Orthorhombic Ba4MgZn3Ge4 from first principles

Ba4MgZn3Ge4 was modelled from BaZnGe (P63/mmc) by replacing 25% of the Zn by Mg in an ordered pattern.

How was it computed?
Our DFT code relaxed the cell in r2SCAN, with our DFT code's soft PAW datasets, plane waves to 500 eV, Gaussian smearing of 0.1 eV. That geometry also served for the hybrid HSE06 (our DFT code). A copy was also relaxed with PBEsol (our DFT code) and the machine-learned potential SevenNet-0.

Computing times, on virtual CPUs of a shared AMD EPYC server
Method | k-points | One run
r2SCAN (our DFT code) | 7×7×7 | 2.7 min on 2 CPUs
r2SCAN (VASP) | 7×7×7 | not given
PBEsol (our DFT code) | 7×7×7 | 2.8 min on 1 CPU
r2SCAN+D3(BJ)-ATM (our DFT code) | 7×7×7 | 98 s on 2 CPUs
HSE06 (our DFT code) | 7×7×7 | 83 s on 16 CPUs
HSEsol (our DFT code) | 7×7×7 | 84 s on 16 CPUs
SevenNet-0 | n/a | under 1 s on 1 CPU
One run is the wall time to compute the 12-atom cell from scratch, at fixed geometry with those k-points, plus any analysis of its bands, orbitals and charges, which differs between methods.

HSE06 tends to make a metal's bands too wide and its moments too large, so a GGA is often nearer to measurement. The density of states is a broadened average over interpolated bands, and can be 20% or more from the value at the Fermi level itself.

Where are the atoms?
data_Ba4MgZn3Ge4
_symmetry_space_group_name_H-M 'Imm2'
_symmetry_Int_Tables_number 44
_cell_length_a 4.498
_cell_length_b 19.46
_cell_length_c 7.812
_cell_angle_alpha 90
_cell_angle_beta 90
_cell_angle_gamma 90
loop_
_atom_site_label
_atom_site_fract_x
_atom_site_fract_y
_atom_site_fract_z
Mg1 0 0 0.6683
Zn1 0.5 0 0.1659
Zn2 0 0.2514 0.3327
Ge1 0 0.2475 0.666
Ge2 0 0 0.3266
Ge3 0 0.5 0.3437
Ba1 0 0.3725 0.9936
Ba2 0 0.1254 0.0053

What does the calculation predict?
Method | Formation energy (eV/atom) | Volume per atom (Å³) | Bulk modulus (GPa) | Density of states within 0.4 eV of E_F (states/eV per atom)
r2SCAN | −0.571 | 28.49 | n/a | 0.25
HSE06 | n/a | n/a | n/a | 0.17
PBEsol | −0.488 | 27.47 | n/a | 0.38
SevenNet-0 | −0.526 | 29.23 | 34 | n/a

It has no band gap in r2SCAN. It has none in HSE06 or HSEsol either.

What is known of its stability?
At 0 K, SevenNet-0 finds no imaginary vibration in a supercell of 48 atoms. Its r2SCAN energy of mixing from BaZnGe and BaMgGe in the P63/mmc structure is +13 meV/atom.